Relaxed structures: Sc3CoAl3Ge2

Biaxial strain was applied to Sc3CoAl3Ge2 in the (10-10) plane. Positive strain is tensile. Indices refer to the conventional cell of the ordered crystal (P-62m). The atoms and the rest of the lattice relaxed, so that the only stress is the imposed one.

Sc3CoAl3Ge2 (P-62m), relaxed in SCAN+rVV10 (VASP):
{"group": "P-62m", "cell": {"a": 6.608, "c": 3.943}, "sites": [["Al", "3g", 0, 0.7674, 0.5], ["Co", "1a", 0, 0, 0], ["Ge", "2d", "1/3", "2/3", 0.5], ["Sc", "3f", 0, 0.3999, 0]]}

Sc3CoAl3Ge2 (P-62m), +0.5% biaxial strain in the (10-10) plane, relaxed in r2SCAN (our DFT code):
{"group": "Amm2", "cell": {"a": 3.987, "b": 11.452, "c": 6.663}, "sites": [["Al", "2b", 0.5, 0, 0.2313], ["Al", "4e", 0.5, 0.116, 0.8842], ["Co", "2a", 0, 0, 0.9997], ["Ge", "4e", 0.5, 0.1665, 0.4999], ["Sc", "2a", 0, 0, 0.5991], ["Sc", "4d", 0, 0.2007, 0.2008]]}

Sc3CoAl3Ge2 (P-62m), +0.5% biaxial strain in the (10-10) plane, relaxed in PBEsol (our DFT code):
{"group": "Amm2", "cell": {"a": 3.952, "b": 11.401, "c": 6.633}, "sites": [["Al", "2b", 0.5, 0, 0.2321], ["Al", "4e", 0.5, 0.1165, 0.8837], ["Co", "2a", 0, 0, 0.9997], ["Ge", "4e", 0.5, 0.1665, 0.5], ["Sc", "2a", 0, 0, 0.5983], ["Sc", "4d", 0, 0.2011, 0.2013]]}

Sc3CoAl3Ge2 (P-62m), +0.5% biaxial strain in the (10-10) plane, relaxed in SCAN+rVV10 (VASP):
{"group": "Amm2", "cell": {"a": 3.962, "b": 11.416, "c": 6.64}, "sites": [["Al", "2b", 0.5, 0, 0.2321], ["Al", "4e", 0.5, 0.1164, 0.8837], ["Co", "2a", 0, 0, 0.9995], ["Ge", "4e", 0.5, 0.1666, 0.5], ["Sc", "2a", 0, 0, 0.6004], ["Sc", "4d", 0, 0.1999, 0.2003]]}

Sc3CoAl3Ge2 (P-62m), +0.5% biaxial strain in the (10-10) plane, relaxed in r2SCAN+rVV10 (our DFT code):
{"group": "Amm2", "cell": {"a": 3.978, "b": 11.424, "c": 6.646}, "sites": [["Al", "2b", 0.5, 0, 0.2315], ["Al", "4e", 0.5, 0.1161, 0.8841], ["Co", "2a", 0, 0, 0.9996], ["Ge", "4e", 0.5, 0.1665, 0.5], ["Sc", "2a", 0, 0, 0.5986], ["Sc", "4d", 0, 0.201, 0.2011]]}

Sc3CoAl3Ge2 (P-62m), +0.5% biaxial strain in the (10-10) plane, relaxed in HSE06 (our DFT code):
{"group": "Amm2", "cell": {"a": 3.981, "b": 11.449, "c": 6.661}, "sites": [["Al", "2b", 0.5, 0, 0.2319], ["Al", "4e", 0.5, 0.1163, 0.8839], ["Co", "2a", 0, 0, 0.9996], ["Ge", "4e", 0.5, 0.1665, 0.5], ["Sc", "2a", 0, 0, 0.601], ["Sc", "4d", 0, 0.1998, 0.1999]]}

Sc3CoAl3Ge2 (P-62m), +0.5% biaxial strain in the (10-10) plane, relaxed in LDA (CP2K):
{"group": "Amm2", "cell": {"a": 3.914, "b": 11.245, "c": 6.542}, "sites": [["Al", "2b", 0.5, 0, 0.2328], ["Al", "4e", 0.5, 0.1167, 0.8834], ["Co", "2a", 0, 0, 0.9997], ["Ge", "4e", 0.5, 0.1665, 0.5], ["Sc", "2a", 0, 0, 0.5981], ["Sc", "4d", 0, 0.2012, 0.2014]]}

Sc3CoAl3Ge2 (P-62m), +1% biaxial strain in the (10-10) plane, relaxed in r2SCAN (our DFT code):
{"group": "Amm2", "cell": {"a": 4.007, "b": 11.423, "c": 6.696}, "sites": [["Al", "2b", 0.5, 0, 0.2308], ["Al", "4e", 0.5, 0.1162, 0.8843], ["Co", "2a", 0, 0, 0.9993], ["Ge", "4e", 0.5, 0.1663, 0.4999], ["Sc", "2a", 0, 0, 0.5998], ["Sc", "4d", 0, 0.2007, 0.2009]]}

Sc3CoAl3Ge2 (P-62m), +1% biaxial strain in the (10-10) plane, relaxed in PBEsol (our DFT code):
{"group": "Amm2", "cell": {"a": 3.972, "b": 11.37, "c": 6.666}, "sites": [["Al", "2b", 0.5, 0, 0.2315], ["Al", "4e", 0.5, 0.1166, 0.8837], ["Co", "2a", 0, 0, 0.9993], ["Ge", "4e", 0.5, 0.1663, 0.5], ["Sc", "2a", 0, 0, 0.5988], ["Sc", "4d", 0, 0.2011, 0.2014]]}

Sc3CoAl3Ge2 (P-62m), +1% biaxial strain in the (10-10) plane, relaxed in SCAN+rVV10 (VASP):
{"group": "Amm2", "cell": {"a": 3.982, "b": 11.386, "c": 6.673}, "sites": [["Al", "2b", 0.5, 0, 0.2314], ["Al", "4e", 0.5, 0.1164, 0.8838], ["Co", "2a", 0, 0, 0.9993], ["Ge", "4e", 0.5, 0.1664, 0.4999], ["Sc", "2a", 0, 0, 0.6], ["Sc", "4d", 0, 0.2004, 0.2009]]}

Sc3CoAl3Ge2 (P-62m), +1% biaxial strain in the (10-10) plane, relaxed in r2SCAN+rVV10 (our DFT code):
{"group": "Amm2", "cell": {"a": 3.998, "b": 11.394, "c": 6.679}, "sites": [["Al", "2b", 0.5, 0, 0.231], ["Al", "4e", 0.5, 0.1163, 0.8842], ["Co", "2a", 0, 0, 0.9993], ["Ge", "4e", 0.5, 0.1663, 0.4999], ["Sc", "2a", 0, 0, 0.5992], ["Sc", "4d", 0, 0.201, 0.2012]]}

Sc3CoAl3Ge2 (P-62m), +1% biaxial strain in the (10-10) plane, relaxed in HSE06 (our DFT code):
{"group": "Amm2", "cell": {"a": 4.001, "b": 11.419, "c": 6.694}, "sites": [["Al", "2b", 0.5, 0, 0.2313], ["Al", "4e", 0.5, 0.1164, 0.884], ["Co", "2a", 0, 0, 0.9992], ["Ge", "4e", 0.5, 0.1663, 0.4999], ["Sc", "2a", 0, 0, 0.6016], ["Sc", "4d", 0, 0.1997, 0.2]]}

Sc3CoAl3Ge2 (P-62m), +1% biaxial strain in the (10-10) plane, relaxed in LDA (CP2K):
{"group": "Amm2", "cell": {"a": 3.934, "b": 11.215, "c": 6.575}, "sites": [["Al", "2b", 0.5, 0, 0.2322], ["Al", "4e", 0.5, 0.1168, 0.8835], ["Co", "2a", 0, 0, 0.9993], ["Ge", "4e", 0.5, 0.1663, 0.4999], ["Sc", "2a", 0, 0, 0.5986], ["Sc", "4d", 0, 0.2012, 0.2015]]}

Sc3CoAl3Ge2 (P-62m), +1.5% biaxial strain in the (10-10) plane, relaxed in r2SCAN (our DFT code):
{"group": "Amm2", "cell": {"a": 4.026, "b": 11.393, "c": 6.729}, "sites": [["Al", "2b", 0.5, 0, 0.2302], ["Al", "4e", 0.5, 0.1163, 0.8845], ["Co", "2a", 0, 0, 0.9989], ["Ge", "4e", 0.5, 0.1661, 0.4998], ["Sc", "2a", 0, 0, 0.6004], ["Sc", "4d", 0, 0.2007, 0.2009]]}

Sc3CoAl3Ge2 (P-62m), +1.5% biaxial strain in the (10-10) plane, relaxed in PBEsol (our DFT code):
{"group": "Amm2", "cell": {"a": 3.992, "b": 11.34, "c": 6.699}, "sites": [["Al", "2b", 0.5, 0, 0.2309], ["Al", "4e", 0.5, 0.1167, 0.8838], ["Co", "2a", 0, 0, 0.999], ["Ge", "4e", 0.5, 0.1661, 0.5], ["Sc", "2a", 0, 0, 0.5994], ["Sc", "4d", 0, 0.2011, 0.2015]]}

Sc3CoAl3Ge2 (P-62m), +1.5% biaxial strain in the (10-10) plane, relaxed in SCAN+rVV10 (VASP):
{"group": "Amm2", "cell": {"a": 4.002, "b": 11.357, "c": 6.706}, "sites": [["Al", "2b", 0.5, 0, 0.231], ["Al", "4e", 0.5, 0.1165, 0.8839], ["Co", "2a", 0, 0, 0.9989], ["Ge", "4e", 0.5, 0.1662, 0.4999], ["Sc", "2a", 0, 0, 0.6007], ["Sc", "4d", 0, 0.2003, 0.2008]]}

Sc3CoAl3Ge2 (P-62m), +1.5% biaxial strain in the (10-10) plane, relaxed in r2SCAN+rVV10 (our DFT code):
{"group": "Amm2", "cell": {"a": 4.018, "b": 11.365, "c": 6.712}, "sites": [["Al", "2b", 0.5, 0, 0.2304], ["Al", "4e", 0.5, 0.1164, 0.8843], ["Co", "2a", 0, 0, 0.9989], ["Ge", "4e", 0.5, 0.1661, 0.4999], ["Sc", "2a", 0, 0, 0.5998], ["Sc", "4d", 0, 0.201, 0.2013]]}

Sc3CoAl3Ge2 (P-62m), +1.5% biaxial strain in the (10-10) plane, relaxed in HSE06 (our DFT code):
{"group": "Amm2", "cell": {"a": 4.021, "b": 11.39, "c": 6.727}, "sites": [["Al", "2b", 0.5, 0, 0.2308], ["Al", "4e", 0.5, 0.1165, 0.8842], ["Co", "2a", 0, 0, 0.9988], ["Ge", "4e", 0.5, 0.1661, 0.4999], ["Sc", "2a", 0, 0, 0.6023], ["Sc", "4d", 0, 0.1997, 0.2]]}

Sc3CoAl3Ge2 (P-62m), +1.5% biaxial strain in the (10-10) plane, relaxed in LDA (CP2K):
{"group": "Amm2", "cell": {"a": 3.953, "b": 11.185, "c": 6.607}, "sites": [["Al", "2b", 0.5, 0, 0.2316], ["Al", "4e", 0.5, 0.1169, 0.8836], ["Co", "2a", 0, 0, 0.999], ["Ge", "4e", 0.5, 0.1662, 0.4999], ["Sc", "2a", 0, 0, 0.5992], ["Sc", "4d", 0, 0.2012, 0.2016]]}

Sc3CoAl3Ge2 (P-62m), +1.5% biaxial strain in the (10-10) plane, other dimensions held, relaxed in r2SCAN (our DFT code):
{"group": "Amm2", "cell": {"a": 4.026, "b": 11.482, "c": 6.729}, "sites": [["Al", "2b", 0.5, 0, 0.2305], ["Al", "4e", 0.5, 0.116, 0.8845], ["Co", "2a", 0, 0, 0.9993], ["Ge", "4e", 0.5, 0.1663, 0.4999], ["Sc", "2a", 0, 0, 0.6005], ["Sc", "4d", 0, 0.2003, 0.2004]]}

Sc3CoAl3Ge2 (P-62m), +1.5% biaxial strain in the (10-10) plane, other dimensions held, relaxed in PBEsol (our DFT code):
{"group": "Amm2", "cell": {"a": 3.992, "b": 11.432, "c": 6.699}, "sites": [["Al", "2b", 0.5, 0, 0.2312], ["Al", "4e", 0.5, 0.1164, 0.8839], ["Co", "2a", 0, 0, 0.9994], ["Ge", "4e", 0.5, 0.1663, 0.5], ["Sc", "2a", 0, 0, 0.5995], ["Sc", "4d", 0, 0.2007, 0.201]]}

Sc3CoAl3Ge2 (P-62m), +1.5% biaxial strain in the (10-10) plane, other dimensions held, relaxed in SCAN+rVV10 (VASP):
{"group": "Amm2", "cell": {"a": 4.002, "b": 11.443, "c": 6.706}, "sites": [["Al", "2b", 0.5, 0, 0.2312], ["Al", "4e", 0.5, 0.1163, 0.8841], ["Co", "2a", 0, 0, 0.9993], ["Ge", "4e", 0.5, 0.1663, 0.5], ["Sc", "2a", 0, 0, 0.6007], ["Sc", "4d", 0, 0.1999, 0.2003]]}

Sc3CoAl3Ge2 (P-62m), +1.5% biaxial strain in the (10-10) plane, other dimensions held, relaxed in r2SCAN+rVV10 (our DFT code):
{"group": "Amm2", "cell": {"a": 4.018, "b": 11.455, "c": 6.712}, "sites": [["Al", "2b", 0.5, 0, 0.2307], ["Al", "4e", 0.5, 0.1161, 0.8844], ["Co", "2a", 0, 0, 0.9993], ["Ge", "4e", 0.5, 0.1663, 0.4999], ["Sc", "2a", 0, 0, 0.5999], ["Sc", "4d", 0, 0.2006, 0.2008]]}

Sc3CoAl3Ge2 (P-62m), +1.5% biaxial strain in the (10-10) plane, other dimensions held, relaxed in HSE06 (our DFT code):
{"group": "Amm2", "cell": {"a": 4.021, "b": 11.479, "c": 6.727}, "sites": [["Al", "2b", 0.5, 0, 0.2311], ["Al", "4e", 0.5, 0.1163, 0.8842], ["Co", "2a", 0, 0, 0.9992], ["Ge", "4e", 0.5, 0.1663, 0.4999], ["Sc", "2a", 0, 0, 0.6024], ["Sc", "4d", 0, 0.1993, 0.1995]]}

Sc3CoAl3Ge2 (P-62m), +1.5% biaxial strain in the (10-10) plane, other dimensions held, relaxed in LDA (CP2K):
{"group": "Amm2", "cell": {"a": 3.953, "b": 11.275, "c": 6.607}, "sites": [["Al", "2b", 0.5, 0, 0.2319], ["Al", "4e", 0.5, 0.1167, 0.8837], ["Co", "2a", 0, 0, 0.9994], ["Ge", "4e", 0.5, 0.1663, 0.4999], ["Sc", "2a", 0, 0, 0.5993], ["Sc", "4d", 0, 0.2008, 0.2011]]}
